Relaxed structures: Ta4Mo

In Ta4Mo, a fraction x of the Mo atoms was replaced by Mn. Every composition used one cell of 10 atoms with 2 of these sites, and the atoms and the lattice relaxed.

Ta4Mo (P-1), relaxed in r2SCAN (our DFT code):
{"group": "P-1", "cell": {"a": 3.245, "b": 5.44, "c": 5.441, "alpha": 84.84, "beta": 72.72, "gamma": 72.74}, "sites": [["Mo", "1a", 0, 0, 0], ["Ta", "2i", 0.2092, 0.3829, 0.1984], ["Ta", "2i", 0.4079, 0.801, 0.3832]]}

Ta4Mo (P-1), relaxed in PBEsol (our DFT code):
{"group": "P-1", "cell": {"a": 3.225, "b": 5.402, "c": 5.402, "alpha": 84.93, "beta": 72.67, "gamma": 72.7}, "sites": [["Mo", "1a", 0, 0, 0], ["Ta", "2i", 0.208, 0.3853, 0.1987], ["Ta", "2i", 0.4066, 0.8016, 0.3851]]}

Ta4Mo (P-1), relaxed in HSE06 (our DFT code):
{"group": "P-1", "cell": {"a": 3.229, "b": 5.456, "c": 5.461, "alpha": 84.99, "beta": 72.81, "gamma": 72.9}, "sites": [["Mo", "1a", 0, 0, 0], ["Ta", "2i", 0.2117, 0.378, 0.1982], ["Ta", "2i", 0.4104, 0.8019, 0.378]]}

Ta4Mo (P-1), relaxed in AM05 (SIESTA):
{"group": "P-1", "cell": {"a": 3.221, "b": 5.396, "c": 5.397, "alpha": 84.96, "beta": 72.7, "gamma": 72.74}, "sites": [["Mo", "1a", 0, 0, 0], ["Ta", "2i", 0.2076, 0.3857, 0.1989], ["Ta", "2i", 0.4065, 0.8014, 0.3855]]}

Ta8MnMo (P-1), relaxed in PBEsol (our DFT code):
{"group": "P-1", "cell": {"a": 5.366, "b": 5.369, "c": 6.343, "alpha": 72.78, "beta": 72.75, "gamma": 84.92}, "sites": [["Mn", "1a", 0, 0, 0], ["Mo", "1b", 0, 0, 0.5], ["Ta", "2i", 0.1965, 0.6174, 0.2934], ["Ta", "2i", 0.1979, 0.6181, 0.7989], ["Ta", "2i", 0.3818, 0.1979, 0.6075], ["Ta", "2i", 0.3827, 0.196, 0.1029]]}

Ta8MnMo (P-1), relaxed in HSE06 (our DFT code):
{"group": "P-1", "cell": {"a": 5.437, "b": 5.438, "c": 6.326, "alpha": 73.07, "beta": 73.09, "gamma": 85.13}, "sites": [["Mn", "1a", 0, 0, 0], ["Mo", "1b", 0, 0, 0.5], ["Ta", "2i", 0.1954, 0.3742, 0.1046], ["Ta", "2i", 0.1978, 0.376, 0.6097], ["Ta", "2i", 0.3728, 0.8029, 0.2026], ["Ta", "2i", 0.3771, 0.8044, 0.7082]]}

Ta8MnMo (P-1), relaxed in AM05 (SIESTA):
{"group": "P-1", "cell": {"a": 5.359, "b": 5.361, "c": 6.337, "alpha": 72.79, "beta": 72.75, "gamma": 84.93}, "sites": [["Mn", "1a", 0, 0, 0], ["Mo", "1b", 0, 0, 0.5], ["Ta", "2i", 0.1966, 0.6171, 0.2934], ["Ta", "2i", 0.1981, 0.6175, 0.7991], ["Ta", "2i", 0.382, 0.1983, 0.6074], ["Ta", "2i", 0.3833, 0.1961, 0.1027]]}

Ta4Mn (P-1), relaxed in r2SCAN (our DFT code):
{"group": "P-1", "cell": {"a": 3.132, "b": 5.372, "c": 5.373, "alpha": 85.12, "beta": 73.07, "gamma": 73.07}, "sites": [["Mn", "1a", 0, 0, 0], ["Ta", "2i", 0.2143, 0.1956, 0.3759], ["Ta", "2i", 0.4095, 0.3759, 0.8044]]}

Ta4Mn (P-1), relaxed in PBEsol (our DFT code):
{"group": "P-1", "cell": {"a": 3.121, "b": 5.328, "c": 5.329, "alpha": 85.1, "beta": 73.02, "gamma": 72.99}, "sites": [["Mn", "1a", 0, 0, 0], ["Ta", "2i", 0.2127, 0.196, 0.3783], ["Ta", "2i", 0.4086, 0.3782, 0.8042]]}
